Relaxed structures: KBa2SbO

In KBa2SbO, every Sb atom was replaced by P or Bi. Each began in the structure of KBa2SbO, and the atoms and the lattice relaxed within its symmetry.

KBa2SbO (P4/mmm), relaxed in PBEsol (VASP):
{"group": "P4/mmm", "cell": {"a": 5.335, "c": 5.217}, "sites": [["Ba", "2e", 0, 0.5, 0.5], ["K", "1a", 0, 0, 0], ["O", "1b", 0, 0, 0.5], ["Sb", "1c", 0.5, 0.5, 0]]}

KBa2SbO (P4/mmm), relaxed in r2SCAN (VASP):
{"group": "P4/mmm", "cell": {"a": 5.404, "c": 5.272}, "sites": [["Ba", "2e", 0, 0.5, 0.5], ["K", "1a", 0, 0, 0], ["O", "1b", 0, 0, 0.5], ["Sb", "1c", 0.5, 0.5, 0]]}

KBa2SbO (P4/mmm), relaxed in BLYP+D3 (SIESTA):
{"group": "P4/mmm", "cell": {"a": 5.487, "c": 5.302}, "sites": [["Ba", "2e", 0, 0.5, 0.5], ["K", "1a", 0, 0, 0], ["O", "1b", 0, 0, 0.5], ["Sb", "1c", 0.5, 0.5, 0]]}

KBa2PO (P4/mmm), unstable to distortion according to a learned potential, relaxed in PBEsol (VASP):
{"group": "P4/mmm", "cell": {"a": 5.217, "c": 4.991}, "sites": [["Ba", "2e", 0, 0.5, 0.5], ["K", "1a", 0, 0, 0], ["O", "1b", 0, 0, 0.5], ["P", "1c", 0.5, 0.5, 0]]}

KBa2PO (P4/mmm), unstable to distortion according to a learned potential, relaxed in r2SCAN (VASP):
{"group": "P4/mmm", "cell": {"a": 5.276, "c": 5.038}, "sites": [["Ba", "2e", 0, 0.5, 0.5], ["K", "1a", 0, 0, 0], ["O", "1b", 0, 0, 0.5], ["P", "1c", 0.5, 0.5, 0]]}

KBa2PO (P4/mmm), unstable to distortion according to a learned potential, relaxed in BLYP+D3 (SIESTA):
{"group": "P4/mmm", "cell": {"a": 5.373, "c": 5.088}, "sites": [["Ba", "2e", 0, 0.5, 0.5], ["K", "1a", 0, 0, 0], ["O", "1b", 0, 0, 0.5], ["P", "1c", 0.5, 0.5, 0]]}

KBa2BiO (P4/mmm), relaxed in PBEsol (VASP):
{"group": "P4/mmm", "cell": {"a": 5.363, "c": 5.277}, "sites": [["Ba", "2e", 0, 0.5, 0.5], ["Bi", "1c", 0.5, 0.5, 0], ["K", "1a", 0, 0, 0], ["O", "1b", 0, 0, 0.5]]}

KBa2BiO (P4/mmm), relaxed in BLYP+D3 (SIESTA):
{"group": "P4/mmm", "cell": {"a": 5.513, "c": 5.366}, "sites": [["Ba", "2e", 0, 0.5, 0.5], ["Bi", "1c", 0.5, 0.5, 0], ["K", "1a", 0, 0, 0], ["O", "1b", 0, 0, 0.5]]}

KBa2BiO (P4/mmm), held on the lattice of KBa2SbO, relaxed in HSE06 (VASP):
{"group": "P4/mmm", "cell": {"a": 5.395, "c": 5.272}, "sites": [["Ba", "2e", 0, 0.5, 0.5], ["Bi", "1c", 0.5, 0.5, 0], ["K", "1a", 0, 0, 0], ["O", "1b", 0, 0, 0.5]]}

KBa2BiO (P4/mmm), held on the lattice of KBa2SbO, relaxed in PBEsol (VASP):
{"group": "P4/mmm", "cell": {"a": 5.335, "c": 5.216}, "sites": [["Ba", "2e", 0, 0.5, 0.5], ["Bi", "1c", 0.5, 0.5, 0], ["K", "1a", 0, 0, 0], ["O", "1b", 0, 0, 0.5]]}

KBa2BiO (P4/mmm), held on the lattice of KBa2SbO, relaxed in r2SCAN (VASP):
{"group": "P4/mmm", "cell": {"a": 5.404, "c": 5.272}, "sites": [["Ba", "2e", 0, 0.5, 0.5], ["Bi", "1c", 0.5, 0.5, 0], ["K", "1a", 0, 0, 0], ["O", "1b", 0, 0, 0.5]]}

KBa2BiO (P4/mmm), held on the lattice of KBa2SbO, relaxed in BLYP+D3 (SIESTA):
{"group": "P4/mmm", "cell": {"a": 5.487, "c": 5.302}, "sites": [["Ba", "2e", 0, 0.5, 0.5], ["Bi", "1c", 0.5, 0.5, 0], ["K", "1a", 0, 0, 0], ["O", "1b", 0, 0, 0.5]]}
